Trigonal Li2SnWSe6 from first principles

Li2SnWSe6 was derived from Li2SnWS6 (R3; itself made from LiNbO3 by substitution) by replacing S by Se.

Method
GPAW relaxed the cell in PBEsol, with GPAW's PBE PAW data sets, plane waves to 550 eV, Gaussian smearing of 0.1 eV. That geometry also served for rSCAN (VASP). A copy was also relaxed with the machine-learned potential PET-OMat-S.

Computing times, on virtual CPUs of a shared server
Method | k-points | One run
PBEsol (GPAW) | 6×6×6 | 3.3 min on 4 CPUs
rSCAN (VASP) | 6×6×6 | not given
PET-OMat-S | n/a | under 1 s on 1 CPU
One run is the wall time to compute the 10-atom cell from scratch, at fixed geometry with those k-points, plus any analysis of its bands, orbitals and charges, which differs between methods.

A machine-learned potential finds that this structure, once disturbed, distorts and gains at least 13 meV per atom. Spin-orbit coupling is left out of the properties listed below, though the crystal holds W.

Structure
The crystal is trigonal (R3). Its primitive cell in extended XYZ format, in Å:
10
Lattice="3.2722 1.8892 6.4954 -3.2722 1.8892 6.4954 0 -3.7784 6.4954" pbc="T T T"
Li 0 0 13.806
Li 0 0 4.1
Se -0.866 -1.646 11.946
Se -0.992 1.573 11.946
Se 1.859 0.073 11.946
Se 1.192 -1.783 9
Se 0.948 1.924 9
Se -2.14 -0.141 9
Sn 0 0 17.509
W 0 0 10.018

Li has 6 Se at 2.63 to 2.82 Å; Sn has 6 Se at 2.59 to 2.90 Å; W has 6 Se at 2.37 to 2.68 Å.

Stability
At 0 K, PET-OMat-S finds a vibration that is very soft or unstable.

Properties
Band gap (eV): PBEsol gives 0.11, rSCAN gives 0.28
Formation energy (eV/atom): PBEsol gives −0.496, PET-OMat-S gives −0.516
Volume per atom (Å³): PBEsol gives 24.09, PET-OMat-S gives 25.71

The PBEsol gap is so narrow that the bands may be crossed or inverted.